Relaxed structures: In6Ga2As7Sb

One point defect at a time was put into In6Ga2As7Sb: As-on-Ga antisite (site 2 of 2); As vacancy (site 5 of 7); Sb-on-In antisite (site 3 of 6). The perfect cell has 48 atoms. Its lattice was held, and the atoms relaxed.

In6Ga2As7Sb (Cm), relaxed in r2SCAN:
{"group": "Cm", "cell": {"a": 7.421, "b": 4.284, "c": 28.181, "beta": 95.04}, "sites": [["As", "2a", 0.0042, 0, 0.0128], ["As", "2a", 0.1217, 0, 0.365], ["As", "2a", 0.2479, 0, 0.7435], ["As", "2a", 0.2508, 0.5, 0.2526], ["As", "2a", 0.3724, 0.5, 0.6172], ["As", "2a", 0.3798, 0, 0.1396], ["As", "2a", 0.497, 0, 0.491], ["Ga", "2a", 0.0924, 0, 0.2773], ["Ga", "2a", 0.2216, 0.5, 0.1649], ["In", "2a", 0.0919, 0.5, 0.7755], ["In", "2a", 0.2164, 0, 0.649], ["In", "2a", 0.341, 0.5, 0.5228], ["In", "2a", 0.3485, 0, 0.0458], ["In", "2a", 0.4656, 0, 0.3967], ["In", "2a", 0.4733, 0.5, 0.9199], ["Sb", "2a", 0.1254, 0.5, 0.8765]]}

In6Ga2As7Sb (Cm), relaxed in PBEsol:
{"group": "Cm", "cell": {"a": 7.394, "b": 4.269, "c": 28.071, "beta": 95.04}, "sites": [["As", "2a", 0.003, 0.5, 0.5091], ["As", "2a", 0.1201, 0.5, 0.8602], ["As", "2a", 0.1276, 0, 0.3828], ["As", "2a", 0.2491, 0, 0.7473], ["As", "2a", 0.2521, 0.5, 0.2565], ["As", "2a", 0.3783, 0.5, 0.6351], ["As", "2a", 0.4958, 0.5, 0.9871], ["Ga", "2a", 0.2784, 0, 0.8353], ["Ga", "2a", 0.4077, 0.5, 0.723], ["In", "2a", 0.0267, 0, 0.0799], ["In", "2a", 0.0344, 0.5, 0.6034], ["In", "2a", 0.1514, 0.5, 0.9541], ["In", "2a", 0.159, 0, 0.4772], ["In", "2a", 0.2836, 0.5, 0.351], ["In", "2a", 0.4081, 0, 0.2244], ["Sb", "2a", 0.3746, 0, 0.1236]]}

A neutral As-on-Ga antisite (site 2 of 2) in In6Ga2As7Sb (Cm), 48-atom cell, relaxed in r2SCAN:
48
Lattice="-6.4265 -3.7104 0 6.4265 -3.7104 0 2.1422 1.2368 28.0718" pbc="T T T"
As -2.143 -3.711 0.341
As 2.141 -3.711 0.368
As -0.001 -0.001 0.368
In -0.01 -4.943 1.28
In -2.143 -1.247 1.28
In 2.149 -1.233 1.28
As -0.015 -4.939 3.925
As -2.143 -1.254 3.925
As 2.156 -1.229 3.926
Ga 2.118 -6.17 4.645
Ga 0.023 -2.46 4.645
Ga 4.284 -2.501 4.645
As 1.98 -6.088 7.1
As 4.287 -2.662 7.1
As 0.16 -2.381 7.101
As -2.143 -3.711 7.682
Ga 2.143 -3.708 7.805
Ga 0.002 0 7.805
As -2.142 -3.71 10.183
As 2.143 -3.709 10.255
As 0.001 0 10.255
In 0.009 -4.952 11.125
In 4.285 -4.937 11.125
In 2.135 -1.241 11.126
As -0.011 -4.94 13.77
As -2.141 -1.249 13.77
As 2.155 -1.229 13.77
In 2.136 -6.179 14.678
In 0.009 -2.469 14.677
In 4.286 -2.482 14.678
As 2.14 -6.182 17.324
As 0.004 -2.471 17.322
As 4.285 -2.477 17.324
In -2.141 -3.71 18.221
In 2.142 -3.71 18.232
In 0 0 18.232
As -2.141 -3.71 20.871
As 2.141 -3.71 20.879
As 0 -0.002 20.879
In -0.002 -4.948 21.786
In -2.144 -1.238 21.786
In 2.145 -1.235 21.786
Sb -0.001 -4.954 24.615
Sb 4.278 -4.945 24.615
Sb 2.147 -1.234 24.615
In -4.286 -2.474 25.822
In -0.001 -2.474 25.797
In 4.283 -2.475 25.822

A neutral As-on-Ga antisite (site 2 of 2) in In6Ga2As7Sb (Cm), 48-atom cell, relaxed in PBEsol:
48
Lattice="-6.4035 -3.6971 0 6.4035 -3.6971 0 2.1345 1.2324 27.9622" pbc="T T T"
As -2.135 -3.698 0.346
As 2.134 -3.698 0.375
As -0.001 0 0.375
In -0.01 -4.925 1.286
In -2.136 -1.243 1.286
In 2.142 -1.228 1.285
As -0.013 -4.922 3.921
As -2.134 -1.248 3.921
As 2.147 -1.225 3.921
Ga 2.115 -6.151 4.614
Ga 0.019 -2.454 4.615
Ga 4.269 -2.487 4.614
As 1.986 -6.073 7.07
As 4.272 -2.638 7.07
As 0.146 -2.38 7.071
As -2.136 -3.698 7.647
Ga 2.136 -3.695 7.769
Ga 0.003 0 7.769
As -2.134 -3.697 10.148
As 2.136 -3.696 10.214
As 0.001 0 10.214
In 0.007 -4.933 11.08
In 4.27 -4.921 11.08
In 2.128 -1.236 11.082
As -0.011 -4.922 13.716
As -2.133 -1.246 13.716
As 2.149 -1.224 13.717
In 2.127 -6.156 14.619
In 0.01 -2.459 14.617
In 4.271 -2.474 14.619
As 2.132 -6.159 17.255
As 0.005 -2.462 17.253
As 4.27 -2.468 17.255
In -2.133 -3.696 18.144
In 2.135 -3.697 18.157
In 0.001 0 18.157
As -2.133 -3.696 20.787
As 2.133 -3.696 20.797
As 0 -0.002 20.797
In -0.002 -4.931 21.695
In -2.137 -1.233 21.695
In 2.138 -1.23 21.695
Sb -0.003 -4.938 24.513
Sb 4.26 -4.927 24.513
Sb 2.139 -1.23 24.513
In -4.272 -2.466 25.734
In -0.002 -2.466 25.706
In 4.266 -2.467 25.734

A neutral As vacancy (site 5 of 7) in In6Ga2As7Sb (Cm), 48-atom cell, relaxed in r2SCAN:
47
Lattice="-6.4265 -3.7104 0 6.4265 -3.7104 0 2.1422 1.2368 28.0718" pbc="T T T"
As -2.142 -3.707 0.358
As 2.146 -3.712 0.358
As 0 0 0.358
In 0.001 -4.946 1.299
In -2.141 -1.236 1.313
In 2.143 -1.237 1.299
As 0.001 -4.946 3.955
As -2.139 -1.235 3.975
As 2.144 -1.236 3.955
Ga -4.29 -2.477 4.704
Ga 0.009 -2.477 4.705
Ga 4.286 -2.464 4.705
As -4.3 -2.483 7.179
As 0.02 -2.483 7.18
As 4.286 -2.452 7.18
Ga -2.14 -3.661 7.933
Ga 2.186 -3.733 7.933
Ga -0.04 -0.023 7.931
As -2.139 -3.652 10.402
As 2.194 -3.736 10.402
As -0.044 -0.025 10.399
In 0.004 -4.946 11.232
In 2.145 -1.234 11.232
In -2.136 -1.233 11.579
As -0.003 -4.955 13.85
As 2.133 -1.236 13.85
In 4.273 -2.781 14.448
In -0.272 -2.33 14.448
In -4.023 -2.323 14.46
As -4.263 -2.461 17.165
As -0.026 -2.462 17.157
As 4.281 -2.502 17.157
In -2.143 -3.713 18.081
In 2.14 -3.71 18.081
In -0.004 -0.002 18.08
As -2.143 -3.724 20.771
As 2.13 -3.704 20.771
As 0.01 0.006 20.771
In -0.001 -4.948 21.697
In -2.144 -1.238 21.659
In 2.141 -1.238 21.697
Sb -2.144 -1.238 24.54
Sb 0 -4.945 24.564
Sb 2.144 -1.238 24.564
In -4.28 -2.471 25.8
In -0.006 -2.467 25.8
In 4.287 -2.482 25.8

A neutral As vacancy (site 5 of 7) in In6Ga2As7Sb (Cm), 48-atom cell, relaxed in PBEsol:
47
Lattice="-6.4035 -3.6971 0 6.4035 -3.6971 0 2.1345 1.2324 27.9622" pbc="T T T"
As -2.136 -3.693 0.354
As 2.137 -3.7 0.354
As -0.001 -0.001 0.355
In -0.001 -4.929 1.293
In -2.134 -1.232 1.31
In 2.134 -1.233 1.293
As 0 -4.929 3.942
As 2.135 -1.233 3.942
As -2.132 -1.231 3.966
Ga -4.276 -2.469 4.682
Ga 0.009 -2.47 4.683
Ga 4.269 -2.455 4.683
As -4.287 -2.475 7.158
As 0.021 -2.476 7.159
As 4.27 -2.441 7.159
Ga 2.177 -3.721 7.907
Ga -2.133 -3.648 7.907
Ga -0.042 -0.024 7.904
As 2.188 -3.724 10.376
As -2.131 -3.637 10.376
As -0.045 -0.026 10.373
In 0.004 -4.928 11.207
In 2.138 -1.23 11.207
In -2.128 -1.229 11.552
As -0.003 -4.94 13.82
As 2.124 -1.229 13.82
In 4.255 -2.806 14.379
In -3.976 -2.295 14.391
In -0.302 -2.306 14.379
As -4.247 -2.452 17.084
As -0.02 -2.454 17.075
As 4.268 -2.488 17.075
In -2.132 -3.692 18.004
In 2.14 -3.697 18.004
In -0.007 -0.004 18.001
As -2.134 -3.712 20.682
As 2.122 -3.689 20.682
As 0.013 0.008 20.681
In 0 -4.929 21.611
In -2.134 -1.232 21.567
In 2.135 -1.232 21.611
Sb -2.137 -1.234 24.432
Sb 0 -4.927 24.461
Sb 2.137 -1.233 24.461
In -4.265 -2.462 25.695
In -0.007 -2.457 25.695
In 4.272 -2.475 25.695

A neutral Sb-on-In antisite (site 3 of 6) in In6Ga2As7Sb (Cm), 48-atom cell, spin-polarized, relaxed in r2SCAN:
48
Lattice="-6.4265 -3.7104 0 6.4265 -3.7104 0 2.1422 1.2368 28.0718" pbc="T T T"
As -2.142 -3.71 0.354
As 2.143 -3.711 0.354
As 0.001 0 0.372
In 0 -4.943 1.262
In -2.144 -1.238 1.262
In 2.146 -1.239 1.262
As 0 -4.945 3.896
As -2.141 -1.236 3.895
As 2.144 -1.238 3.896
Ga -4.283 -2.473 4.583
Ga 0.001 -2.473 4.591
Ga 4.286 -2.473 4.591
As -4.281 -2.472 7.045
As 0.002 -2.472 7.054
As 4.287 -2.472 7.054
Ga -2.143 -3.707 7.719
Ga 2.145 -3.713 7.719
Ga 0.007 0.004 7.718
As -2.145 -3.705 10.189
As 2.145 -3.716 10.189
As 0.011 0.006 10.187
In -2.13 -1.23 11.049
In -0.004 -4.941 11.053
In 2.145 -1.244 11.053
As -0.065 -4.908 13.712
As 2.143 -1.313 13.712
As -2.068 -1.194 13.705
Sb -4.28 -2.471 14.703
In 0.001 -2.472 14.718
In 4.286 -2.474 14.718
As -0.005 -2.476 17.359
As 4.279 -2.477 17.359
As -4.292 -2.478 17.513
In -2.126 -3.726 18.311
In 2.137 -3.688 18.311
In -0.029 -0.017 18.314
As -2.133 -3.719 20.942
As 2.139 -3.698 20.942
As -0.016 -0.009 20.944
In 0.006 -4.954 21.843
In -2.154 -1.244 21.844
In 2.14 -1.229 21.843
Sb 0.005 -4.952 24.649
Sb 2.141 -1.23 24.649
Sb -2.15 -1.241 24.65
In -4.286 -2.475 25.84
In -0.002 -2.475 25.817
In 4.283 -2.475 25.817

A neutral Sb-on-In antisite (site 3 of 6) in In6Ga2As7Sb (Cm), 48-atom cell, spin-polarized, relaxed in PBEsol:
48
Lattice="-6.4035 -3.6971 0 6.4035 -3.6971 0 2.1345 1.2324 27.9622" pbc="T T T"
As -2.135 -3.696 0.359
As 2.135 -3.698 0.359
As 0.001 0 0.378
In -0.001 -4.925 1.265
In -2.137 -1.234 1.265
In 2.138 -1.236 1.265
As -0.001 -4.928 3.887
As -2.133 -1.232 3.887
As 2.135 -1.234 3.887
Ga -4.268 -2.464 4.563
Ga 0 -2.464 4.572
Ga 4.269 -2.465 4.572
As -4.266 -2.463 7.019
As 0.002 -2.463 7.031
As 4.271 -2.464 7.031
Ga -2.136 -3.694 7.687
Ga 2.136 -3.7 7.687
Ga 0.008 0.004 7.686
As -2.137 -3.693 10.148
As 2.137 -3.701 10.148
As 0.009 0.005 10.146
In -0.004 -4.924 11.013
In -2.123 -1.226 11.008
In 2.137 -1.238 11.013
As -2.061 -1.19 13.648
As -0.063 -4.891 13.655
As 2.136 -1.307 13.655
Sb -4.263 -2.461 14.646
In 0.002 -2.463 14.655
In 4.272 -2.464 14.655
As -0.005 -2.467 17.29
As 4.265 -2.468 17.29
As -4.277 -2.469 17.444
In -2.119 -3.712 18.232
In 2.129 -3.677 18.232
In -0.028 -0.016 18.236
As -2.123 -3.706 20.858
As 2.133 -3.682 20.858
As -0.016 -0.009 20.861
In 0.008 -4.936 21.748
In -2.147 -1.239 21.749
In 2.133 -1.222 21.748
Sb 0.005 -4.935 24.547
Sb -2.144 -1.238 24.548
Sb 2.132 -1.225 24.547
In -4.271 -2.466 25.749
In -0.002 -2.466 25.724
In 4.267 -2.466 25.724
